Relaxed structures: Hg3ZrSe2Br6

The amount of Al in Hg3ZrSe2Br6 was varied, by putting it in place of one Hg atom (site 1 of 2) in cells of 48 and 24 atoms. In each cell the atoms and the lattice relaxed.

Hg3ZrSe2Br6 (P21/c), relaxed in r2SCAN:
{"group": "P2_1/c", "cell": {"a": 7.087, "b": 7.717, "c": 13.673, "beta": 91.44}, "sites": [["Br", "4e", 0.185, 0.6525, 0.9384], ["Br", "4e", 0.3493, 0.0462, 0.6721], ["Br", "4e", 0.3631, 0.204, 0.9355], ["Hg", "2a", 0, 0, 0], ["Hg", "4e", 0.0081, 0.206, 0.2604], ["Se", "4e", 0.1622, 0.5376, 0.6679], ["Zr", "2d", 0.5, 0, 0.5]]}

Al substituting for Hg (site 1 of 2) in Hg3ZrSe2Br6 (P21/c), 8.33% Al, relaxed in r2SCAN (doubtful: the cells may differ in a second way, such as a distortion that only some of them made, so their differences needn't come from the stated change):
48
Lattice="-7.1726 7.7677 -0.0264 -7.1751 -7.7706 -0.1569 6.8301 0.1191 13.6323" pbc="T T T"
Zr -3.543 -3.726 -0.05
Zr -10.675 -3.785 -0.048
Br -8.552 2.734 0.639
Br -2.68 -1.482 0.669
Br -8.672 -5.093 0.766
Br -9.787 -1.506 0.837
Se -6.07 -0.262 2.14
Br -4.673 -4.292 2.226
Se -6.11 7.549 2.201
Br -4.836 3.699 2.348
Hg -7.29 -2.217 3.195
Hg -7.339 5.549 3.164
Hg -7.209 1.642 3.376
Hg -0.043 1.651 3.533
Br -9.681 -0.284 4.314
Br -2.581 -0.287 4.32
Se -8.467 3.612 4.356
Se -1.207 3.638 4.576
Br -4.718 -5.52 5.744
Br -5.954 -1.149 5.819
Br -4.738 2.305 5.788
Br 1.201 -1.193 5.893
Hg -7.214 -3.895 6.684
Zr -3.759 0.042 6.706
Hg -7.416 3.847 6.667
Zr -3.77 7.749 6.778
Br -2.809 -2.269 7.531
Br -1.534 1.189 7.528
Br -8.793 1.183 7.625
Br -2.849 5.441 7.556
Se 0.875 -3.614 8.962
Se -6.242 -3.542 8.967
Br -4.894 0.406 9.011
Br 2.266 0.27 9.173
Hg -7.898 -1.37 9.651
Hg -0.271 -1.573 9.909
Hg -0.113 2.266 10.221
Hg -0.25 -5.364 10.396
Br -3.016 4.153 11.131
Br -2.867 -3.252 11.216
Se -1.391 0.302 11.188
Se -1.254 -7.211 11.736
Br 0.92 -2.817 12.726
Br -4.791 1.408 12.679
Br 2.045 2.062 12.722
Br 0.99 5.578 12.827
Al -6.643 0.074 13.223
Hg -0.331 0.042 13.48

Al substituting for Hg (site 1 of 2) in Hg3ZrSe2Br6 (P21/c), 8.33% Al, relaxed in PBEsol (doubtful: the cells may differ in a second way, such as a distortion that only some of them made, so their differences needn't come from the stated change):
48
Lattice="-6.9699 7.6593 -0.0204 -6.971 -7.6609 -0.1029 6.5815 0.076 13.4815" pbc="T T T"
Zr -10.338 -3.727 -0.011
Zr -3.443 -3.731 -0.006
Br -8.323 -5.064 0.731
Br -2.51 -1.506 0.709
Br -8.276 2.629 0.698
Br -9.474 -1.461 0.881
Se -5.787 -0.289 2.104
Se -5.915 7.422 2.238
Br -4.587 -4.236 2.257
Br -4.661 3.614 2.324
Hg -7.046 -2.21 3.144
Hg -7.164 5.422 3.164
Hg -6.93 1.573 3.37
Hg -0.131 1.599 3.536
Br -9.426 -0.322 4.348
Br -2.511 -0.313 4.28
Se -8.269 3.473 4.347
Se -1.288 3.632 4.484
Br -4.669 -5.43 5.729
Br -4.583 2.297 5.7
Br -5.845 -1.101 5.76
Br 1.09 -1.215 5.86
Hg -7.112 -3.763 6.639
Hg -7.189 3.72 6.632
Zr -3.659 0.038 6.668
Zr -3.716 7.648 6.708
Br -1.441 1.178 7.438
Br -2.74 -2.252 7.491
Br -8.527 1.116 7.629
Br -2.836 5.359 7.596
Se 0.87 -3.628 8.925
Se -6.139 -3.377 8.921
Br -4.804 0.434 8.931
Br 2.128 0.319 9.091
Hg -0.265 -1.559 9.793
Hg -0.9 6.186 9.849
Hg -0.134 2.26 10.108
Hg -0.383 -5.31 10.328
Se -1.423 0.296 11.046
Br -2.924 4.023 11.04
Br -2.785 -3.239 11.106
Se -1.39 -7.212 11.613
Br 1.941 1.993 12.532
Br 0.839 -2.792 12.586
Br -4.749 1.379 12.563
Br 0.91 5.44 12.692
Al -6.598 0.033 13.187
Hg -0.349 0.01 13.325

Al substituting for Hg (site 1 of 2) in Hg3ZrSe2Br6 (P21/c), 16.7% Al, spin-polarized, relaxed in r2SCAN:
24
Lattice="6.9275 0.0257 0.0549 0.0277 7.4333 0.0643 -0.4047 0.112 13.9393" pbc="T T T"
Al 6.918 0.03 0.07
Zr 3.464 3.734 0.074
Br 5.712 2.238 0.758
Br 4.845 6.052 0.888
Se 1.167 7.219 2.317
Br 2.584 3.479 2.512
Hg -0.026 5.299 3.41
Hg 0.054 1.568 3.649
Se 5.704 3.502 4.719
Br 4.384 7.123 4.723
Br 2.404 2.391 6.125
Br 1.043 6.435 6.175
Zr 3.246 0.073 7.012
Hg 6.726 3.803 7.071
Br 5.476 1.147 7.914
Br 4.115 5.19 7.963
Br 2.135 0.456 9.365
Se 0.818 4.08 9.368
Hg 6.466 6.014 10.438
Hg 6.547 2.283 10.677
Br 3.937 4.101 11.574
Se 5.359 0.363 11.775
Br 1.683 1.528 13.197
Br 0.813 5.341 13.331

Al substituting for Hg (site 1 of 2) in Hg3ZrSe2Br6 (P21/c), 16.7% Al, spin-polarized, relaxed in PBEsol:
24
Lattice="6.7584 0.0121 0.038 0.0123 7.3737 0.0784 -0.4285 0.1393 13.8481" pbc="T T T"
Al 6.742 0.014 0.052
Zr 3.371 3.697 0.072
Br 5.525 2.229 0.765
Br 4.667 5.945 0.897
Se 1.153 7.171 2.318
Br 2.48 3.45 2.481
Hg -0.027 5.254 3.419
Hg 0.025 1.545 3.657
Se 5.488 3.466 4.674
Br 4.275 7.057 4.699
Br 2.331 2.384 6.053
Br 0.953 6.395 6.13
Zr 3.151 0.08 6.958
Hg 6.539 3.772 7.016
Br 5.362 1.14 7.865
Br 3.986 5.151 7.942
Br 2.039 0.477 9.295
Se 0.829 4.069 9.322
Hg 6.287 5.991 10.332
Hg 6.342 2.282 10.577
Br 3.837 4.086 11.514
Se 5.161 0.364 11.675
Br 1.647 1.591 13.097
Br 0.789 5.305 13.228

Al substituting for Hg (site 1 of 2) in Hg3ZrSe2Br6 (P21/c), 16.7% Al, spin-polarized, relaxed in HSE06:
24
Lattice="6.9945 0.014 0.0978 0.0157 7.4888 0.0541 -0.3231 0.0934 14.0365" pbc="T T T"
Al 6.979 0.015 0.112
Zr 3.49 3.76 0.09
Br 5.718 2.198 0.771
Br 4.935 6.064 0.891
Se 1.122 7.319 2.321
Br 2.63 3.551 2.53
Hg -0.027 5.414 3.472
Hg 0.047 1.655 3.613
Se 5.818 3.565 4.798
Br 4.447 7.204 4.79
Br 2.448 2.359 6.214
Br 1.125 6.445 6.238
Zr 3.321 0.056 7.083
Hg 6.827 3.807 7.158
Br 5.532 1.161 7.985
Br 4.215 5.246 8.005
Br 2.21 0.398 9.43
Se 0.841 4.039 9.419
Hg 6.61 5.95 10.601
Hg 6.687 2.189 10.746
Br 4.033 4.058 11.687
Se 5.538 0.285 11.897
Br 1.716 1.55 13.33
Br 0.948 5.416 13.441
